Relaxed structures from a DFT study of W on Sn's site in SnO2 (P42/mnm)

They can include metastable forms, forms that only their symmetry keeps from distorting, and reference structures, such as a clean host or a free molecule. Many lattices were held, and may come from another functional.

A supercell with the defect (48 O, 23 Sn and 1 W atoms, charge +2), relaxed in r2SCAN:
72
Lattice="9.5296 0 0 0 9.5296 0 0 0 9.6208" pbc="T T T"
W 0 0 0
Sn 4.765 0 0
O 1.381 1.381 0
O 6.214 1.468 0
O 3.287 3.288 0
O 8.061 3.315 0
Sn 0 4.765 0
Sn 4.765 4.765 0
O 1.468 6.214 0
O 6.242 6.242 0
O 3.315 8.062 0
O 8.149 8.149 0
O 8.637 0.893 1.455
O 0.892 8.638 1.457
O 3.818 0.915 1.595
Sn 2.395 2.395 1.613
Sn 7.116 2.413 1.595
O 0.915 3.818 1.595
O 5.676 3.853 1.604
O 3.853 5.677 1.604
O 8.614 5.712 1.595
Sn 2.413 7.117 1.594
Sn 7.134 7.134 1.613
O 5.711 8.614 1.595
Sn 0 0 3.223
Sn 4.765 0 3.204
O 1.433 1.433 3.178
O 6.254 1.436 3.189
O 3.3 3.3 3.216
O 8.093 3.276 3.189
Sn 0 4.765 3.204
Sn 4.764 4.765 3.217
O 6.229 6.229 3.216
O 1.437 6.252 3.189
O 3.277 8.092 3.189
O 8.096 8.096 3.178
O 3.834 0.923 4.81
O 8.604 0.926 4.811
Sn 2.374 2.374 4.81
Sn 7.145 2.384 4.81
O 0.923 3.834 4.81
O 5.694 3.835 4.81
O 3.835 5.694 4.81
O 8.607 5.695 4.81
Sn 2.384 7.146 4.81
Sn 7.156 7.156 4.81
O 0.926 8.604 4.81
O 5.695 8.607 4.81
Sn 0 0 6.397
Sn 4.765 0 6.417
O 1.434 1.433 6.443
O 6.253 1.437 6.432
O 3.3 3.3 6.405
O 8.092 3.277 6.432
Sn 0 4.765 6.417
Sn 4.765 4.765 6.404
O 6.229 6.23 6.405
O 1.436 6.253 6.431
O 3.276 8.093 6.431
O 8.096 8.096 6.443
O 3.818 0.915 8.025
Sn 2.395 2.395 8.008
Sn 7.116 2.413 8.026
O 0.915 3.818 8.025
O 5.676 3.853 8.017
O 3.853 5.677 8.017
O 8.614 5.711 8.025
Sn 2.413 7.117 8.026
Sn 7.135 7.134 8.008
O 5.712 8.614 8.025
O 8.638 0.892 8.164
O 0.893 8.637 8.165

A supercell with the defect (128 O, 63 Sn and 1 W atoms, charge +2), relaxed in r2SCAN:
192
Lattice="-9.5296 -9.5296 0 9.5296 -9.5296 0 0 -9.5296 12.8278" pbc="T T T"
O -1.461 -15.753 0
Sn -0.002 -14.285 0
O -3.309 -12.839 0
O 1.467 -12.848 0
O -6.224 -10.989 0
O -1.46 -10.989 0
O 3.318 -10.996 0
Sn -4.755 -9.531 0
Sn 0 -9.53 0
Sn 4.755 -9.528 0
O -8.15 -8.151 0
O -3.318 -8.063 0
O 1.46 -8.07 0
O 6.224 -8.07 0
O -6.245 -6.244 0
O -1.466 -6.211 0
O 3.309 -6.22 0
Sn -4.765 -4.765 0
Sn 0.002 -4.775 0
Sn 4.765 -4.765 0
O -3.285 -3.285 0
O 1.461 -3.306 0
O -1.379 -1.379 0
W 0 0 0
O -0.891 -18.168 1.457
O -8.639 -10.42 1.456
Sn 2.394 -16.665 1.615
Sn -2.413 -16.646 1.595
O 0.913 -15.253 1.59
O -3.848 -15.211 1.606
O -5.681 -13.377 1.606
O -0.927 -13.381 1.606
O 3.845 -13.374 1.6
Sn -7.117 -11.942 1.595
Sn -2.382 -11.912 1.603
Sn 2.382 -11.912 1.603
Sn 7.135 -11.924 1.615
O -3.851 -10.456 1.605
O 0.927 -10.457 1.6
O 5.723 -10.443 1.59
O -5.723 -8.616 1.59
O -0.927 -8.602 1.6
O 3.852 -8.603 1.605
Sn -2.382 -7.147 1.603
Sn 2.382 -7.147 1.603
O -3.845 -5.685 1.6
O 0.927 -5.678 1.606
O -0.913 -3.807 1.59
Sn 0 -19.059 3.24
O -3.265 -17.63 3.187
O 1.433 -17.626 3.176
O -1.43 -15.794 3.187
O 3.298 -15.761 3.215
Sn -4.765 -14.294 3.215
Sn 0.004 -14.299 3.205
Sn 4.765 -14.294 3.212
O 1.466 -12.85 3.202
O -8.1 -12.795 3.187
O -3.31 -12.84 3.203
O 6.232 -12.828 3.216
O -6.264 -10.959 3.187
O -1.459 -10.988 3.204
O 3.32 -10.995 3.202
O 8.096 -10.962 3.176
Sn -4.769 -9.526 3.205
Sn 0 -9.53 3.199
Sn 4.769 -9.533 3.205
O -3.32 -8.064 3.202
O 1.459 -8.071 3.204
O -1.466 -6.209 3.202
O 3.31 -6.219 3.203
Sn -0.003 -4.76 3.205
O 0.924 -19.984 4.813
O -0.924 -18.134 4.813
O 3.824 -18.139 4.806
Sn -2.383 -16.676 4.813
Sn 2.379 -16.68 4.823
O -3.836 -15.223 4.806
O 0.919 -15.235 4.806
O 5.688 -15.218 4.809
O -5.693 -13.365 4.806
O -0.93 -13.381 4.805
O 3.841 -13.37 4.809
O 8.61 -13.353 4.806
Sn -7.147 -11.912 4.813
Sn -2.384 -11.914 4.804
Sn 2.384 -11.913 4.807
Sn 7.151 -11.908 4.823
O -3.852 -10.459 4.805
O 0.927 -10.457 4.801
O 5.705 -10.449 4.806
O -0.927 -8.602 4.801
O 3.852 -8.599 4.805
Sn -2.384 -7.146 4.807
Sn 2.384 -7.146 4.804
O 0.93 -5.678 4.805
O 1.456 -22.366 6.415
O -1.455 -20.514 6.419
O 3.306 -20.514 6.415
Sn 0 -19.059 6.433
O -3.306 -17.604 6.415
O 1.455 -17.604 6.419
O -6.223 -15.751 6.409
O -1.456 -15.753 6.415
O 3.307 -15.751 6.418
Sn -4.765 -14.294 6.414
Sn 0 -14.294 6.414
Sn 4.765 -14.294 6.414
O -3.307 -12.837 6.409
O 1.456 -12.836 6.413
O 6.223 -12.837 6.418
O -1.455 -10.985 6.409
O 3.306 -10.985 6.413
Sn -4.765 -9.53 6.414
Sn 0 -9.53 6.395
Sn 4.765 -9.53 6.414
O -3.306 -8.074 6.413
O 1.455 -8.075 6.409
O -1.456 -6.223 6.413
Sn 0 -4.765 6.414
O -0.93 -22.911 8.023
Sn -2.384 -21.443 8.024
Sn 2.384 -21.443 8.02
O -3.852 -19.989 8.023
O 0.927 -19.986 8.027
O -5.705 -18.139 8.022
O -0.927 -18.132 8.027
O 3.852 -18.129 8.023
Sn -7.151 -16.681 8.005
Sn -2.384 -16.675 8.02
Sn 2.384 -16.675 8.024
Sn 7.147 -16.676 8.015
O -8.61 -15.235 8.022
O -3.841 -15.218 8.019
O 0.93 -15.207 8.023
O 5.693 -15.223 8.022
O -5.688 -13.37 8.019
O -0.919 -13.353 8.022
O 3.836 -13.365 8.022
Sn -2.379 -11.908 8.005
Sn 2.383 -11.912 8.015
O 0.924 -10.455 8.015
O -3.824 -10.449 8.022
O -0.924 -8.605 8.015
Sn 0.003 -23.828 9.622
O -3.31 -22.369 9.625
O 1.466 -22.38 9.626
O -1.459 -20.517 9.624
O 3.32 -20.525 9.626
Sn -4.769 -19.056 9.622
Sn 0 -19.059 9.628
Sn 4.769 -19.063 9.622
O -3.32 -17.594 9.626
O 1.459 -17.601 9.624
O 6.264 -17.63 9.641
O -6.232 -15.761 9.612
O 8.1 -15.794 9.641
O -1.466 -15.738 9.626
O 3.31 -15.749 9.625
Sn -4.765 -14.294 9.616
Sn -0.004 -14.29 9.622
Sn 4.765 -14.295 9.613
O -3.298 -12.828 9.612
O 1.43 -12.795 9.641
O 3.265 -10.959 9.641
Sn 0 -9.53 9.587
O -8.096 -17.626 9.652
O -1.433 -10.962 9.652
O 0.913 -24.782 11.238
O -0.927 -22.91 11.222
O 3.845 -22.904 11.228
Sn -2.382 -21.441 11.225
Sn 2.382 -21.441 11.225
O -3.852 -19.986 11.222
O 0.927 -19.986 11.228
O 5.723 -19.973 11.238
O -5.723 -18.146 11.238
O -0.927 -18.132 11.228
O 3.852 -18.132 11.222
Sn -7.135 -16.665 11.212
Sn -2.382 -16.677 11.225
Sn 2.382 -16.677 11.225
Sn 7.117 -16.647 11.233
O -3.845 -15.214 11.228
O 0.927 -15.208 11.222
O 5.681 -15.212 11.222
O 3.848 -13.377 11.222
O -0.913 -13.336 11.238
Sn -2.394 -11.924 11.213
Sn 2.413 -11.942 11.233
O 8.639 -18.168 11.371
O 0.891 -10.42 11.371

A supercell with the defect (48 O, 23 Sn and 1 W atoms, charge +2), relaxed in HSE06:
72
Lattice="9.5124 0 0 0 9.5124 0 0 0 9.5805" pbc="T T T"
W 0 0 0
Sn 4.756 0 0
O 1.376 1.376 0
O 6.203 1.468 0
O 3.278 3.278 0
O 8.045 3.309 0
Sn 0 4.756 0
Sn 4.756 4.756 0
O 1.468 6.203 0
O 6.234 6.234 0
O 3.309 8.045 0
O 8.137 8.137 0
O 8.623 0.89 1.447
O 0.889 8.623 1.449
O 3.812 0.913 1.589
Sn 2.39 2.39 1.607
Sn 7.101 2.411 1.588
O 0.913 3.812 1.589
O 5.664 3.848 1.597
O 3.848 5.664 1.596
O 8.599 5.701 1.589
Sn 2.411 7.101 1.588
Sn 7.122 7.122 1.607
O 5.7 8.6 1.589
Sn 0 0 3.211
Sn 4.756 0 3.19
O 1.43 1.43 3.165
O 6.241 1.437 3.176
O 3.293 3.292 3.202
O 8.075 3.271 3.176
Sn 0 4.756 3.19
Sn 4.756 4.756 3.204
O 1.438 6.241 3.175
O 6.22 6.22 3.202
O 3.272 8.075 3.175
O 8.082 8.083 3.165
O 3.827 0.919 4.79
O 8.589 0.924 4.791
Sn 2.369 2.369 4.79
Sn 7.132 2.38 4.79
O 0.919 3.827 4.79
O 5.683 3.83 4.79
O 3.83 5.683 4.79
O 8.593 5.686 4.79
Sn 2.38 7.132 4.79
Sn 7.143 7.143 4.79
O 0.924 8.589 4.79
O 5.686 8.593 4.79
Sn 0 0 6.369
Sn 4.756 0 6.39
O 1.43 1.43 6.415
O 6.241 1.438 6.405
O 3.293 3.293 6.378
O 8.075 3.272 6.405
Sn 0 4.756 6.39
Sn 4.756 4.756 6.377
O 1.437 6.241 6.405
O 6.22 6.22 6.378
O 3.271 8.075 6.405
O 8.083 8.082 6.415
O 3.812 0.913 7.991
Sn 2.39 2.39 7.973
Sn 7.101 2.411 7.993
O 0.913 3.812 7.991
O 5.664 3.848 7.984
O 3.848 5.664 7.984
O 8.6 5.7 7.991
Sn 2.411 7.101 7.993
Sn 7.123 7.122 7.973
O 5.701 8.599 7.991
O 8.624 0.889 8.132
O 0.89 8.623 8.134

A supercell with the defect (48 O, 23 Sn and 1 W atoms, charge +2), relaxed in PBEsol:
72
Lattice="9.5435 0 0 0 9.5435 0 0 0 9.6478" pbc="T T T"
W 0 0 0
Sn 4.772 0 0
O 1.385 1.385 0
O 6.222 1.474 0
O 3.291 3.291 0
O 8.069 3.321 0
Sn 0 4.772 0
Sn 4.772 4.772 0
O 1.474 6.222 0
O 6.252 6.252 0
O 3.321 8.069 0
O 8.159 8.159 0
O 8.649 0.894 1.455
O 0.893 8.651 1.458
O 3.823 0.913 1.6
Sn 2.398 2.398 1.615
Sn 7.127 2.417 1.6
O 0.913 3.824 1.6
O 5.683 3.861 1.609
O 3.861 5.683 1.609
O 8.631 5.72 1.6
Sn 2.417 7.127 1.599
Sn 7.145 7.146 1.615
O 5.72 8.631 1.6
Sn 0 0 3.232
Sn 4.772 0 3.213
O 1.436 1.436 3.185
O 6.266 1.439 3.199
O 3.302 3.301 3.224
O 8.105 3.278 3.199
Sn 0 4.772 3.213
Sn 4.771 4.772 3.226
O 6.242 6.242 3.224
O 1.44 6.264 3.199
O 3.279 8.103 3.199
O 8.107 8.107 3.185
O 3.841 0.922 4.824
O 8.618 0.926 4.825
Sn 2.376 2.376 4.824
Sn 7.156 2.387 4.824
O 0.922 3.841 4.824
O 5.7 3.843 4.824
O 3.843 5.7 4.824
O 8.622 5.703 4.824
Sn 2.387 7.156 4.824
Sn 7.167 7.167 4.824
O 0.926 8.618 4.823
O 5.703 8.622 4.824
Sn 0 0 6.416
Sn 4.772 0 6.435
O 6.264 1.44 6.449
O 3.301 3.302 6.424
O 8.103 3.279 6.449
Sn 0 4.772 6.435
Sn 4.772 4.771 6.422
O 6.242 6.242 6.424
O 1.439 6.266 6.449
O 3.278 8.105 6.449
O 1.437 1.436 6.463
O 8.107 8.107 6.463
O 3.824 0.913 8.048
Sn 2.398 2.398 8.033
Sn 7.127 2.416 8.049
O 0.913 3.823 8.048
O 5.683 3.861 8.039
O 3.861 5.683 8.039
O 8.631 5.719 8.048
Sn 2.417 7.127 8.048
Sn 7.146 7.145 8.033
O 5.72 8.631 8.048
O 8.651 0.893 8.19
O 0.894 8.649 8.193
